Relaxed structures: BaSr2Hf3O9

In BaSr2Hf3O9, every Hf atom was replaced by Mn or Sn. Each began in the structure of BaSr2Hf3O9, and the atoms and the lattice relaxed within its symmetry.

BaSr2Hf3O9 (P-3m1), unstable to distortion according to a learned potential, relaxed in PBEsol (VASP):
{"group": "P-3m1", "cell": {"a": 5.818, "c": 7.121}, "sites": [["Ba", "1a", 0, 0, 0], ["Hf", "1b", 0, 0, 0.5], ["Hf", "2d", "1/3", "2/3", 0.1665], ["O", "3e", 0, 0.5, 0], ["O", "6i", 0.1681, 0.3361, 0.3364], ["Sr", "2d", "1/3", "2/3", 0.6603]]}

BaSr2Sn3O9 (P-3m1), unstable to distortion according to a learned potential, relaxed in PBEsol (VASP):
{"group": "P-3m1", "cell": {"a": 5.778, "c": 7.071}, "sites": [["Ba", "1a", 0, 0, 0], ["O", "3e", 0, 0.5, 0], ["O", "6i", 0.1689, 0.3377, 0.3379], ["Sn", "1b", 0, 0, 0.5], ["Sn", "2d", "1/3", "2/3", 0.1664], ["Sr", "2d", "1/3", "2/3", 0.6592]]}

BaSr2Sn3O9 (P-3m1), unstable to distortion according to a learned potential, relaxed in PBE (CP2K):
{"group": "P-3m1", "cell": {"a": 5.895, "c": 7.215}, "sites": [["Ba", "1a", 0, 0, 0], ["O", "3e", 0, 0.5, 0], ["O", "6i", 0.1691, 0.3382, 0.3385], ["Sn", "1b", 0, 0, 0.5], ["Sn", "2d", "1/3", "2/3", 0.1662], ["Sr", "2d", "1/3", "2/3", 0.658]]}
